In4B2P3As3 (Cm)

In4B2P3As3 was modelled from In4Ga2P3As3 (Cm; itself made from In2PAs by substitution) by replacing Ga by B.

Method
r2SCAN: meta-GGA DFT (VASP), gave the structure
PBEsol: plane-wave DFT (VASP), relaxed for itself
PET-MAD-S 1.6: machine-learned potential, relaxed for itself
WC: plane-wave DFT with the Wu-Cohen GGA (GPAW), at the r2SCAN geometry

Computing times, on virtual CPUs of a shared Intel Xeon server
Method | k-points | One run
r2SCAN (VASP) | 8×8×8 | not given
PBEsol (VASP) | 8×8×8 | not given
WC (GPAW) | 8×8×8 | 15 min on 8 CPUs
r2SCAN+D4 (VASP) | 8×8×8 | not given
PET-MAD-S 1.6 | n/a | under 1 s on 1 CPU
One run is the wall time to compute the 12-atom cell from scratch, at fixed geometry with those k-points, plus any analysis of its bands, orbitals and charges, which differs between methods.

The formation energy's elemental references include orthorhombic P. The density of states is a broadened average over interpolated bands, and can be 20% or more from the value at the Fermi level itself.

Structure
Monoclinic, Cm (No. 8), with a = 13.038 Å, b = 3.860 Å, c = 11.390 Å, β = 115.9°
P 2a (0.1423, 0, 0.1750), 2a (0.8566, 0, 0.5329), 2a (0.5016, 0, 0.9095)
B 2a (0.9951, 0, 0.5055), 2a (0.0049, 0, 0.0064)
As 2a (0.8572, 0, 0.0329), 2a (0.4984, 0, 0.4072), 2a (0.1442, 0, 0.6770)
In 2a (0.6619, 0, 0.3288), 2a (0.3353, 0, 0.1701), 2a (0.3441, 0, 0.6715), 2a (0.6582, 0, 0.8333)

Properties
Band gap (eV): r2SCAN gives 0.25, PBEsol gives 0.00, WC gives 0.00
Formation energy (eV/atom): r2SCAN gives −0.132, PBEsol gives −0.010, PET-MAD-S 1.6 gives −0.135
Volume per atom (Å³): r2SCAN gives 21.48, PBEsol gives 21.15, PET-MAD-S 1.6 gives 21.35
Bulk modulus (GPa): PET-MAD-S 1.6 gives 77
Density of states within 0.4 eV of E_F (states/eV per atom): PBEsol gives 0.05, WC gives 0.05

Stability
At 0 K, PET-MAD-S 1.6 finds no imaginary vibration in a supercell of 48 atoms.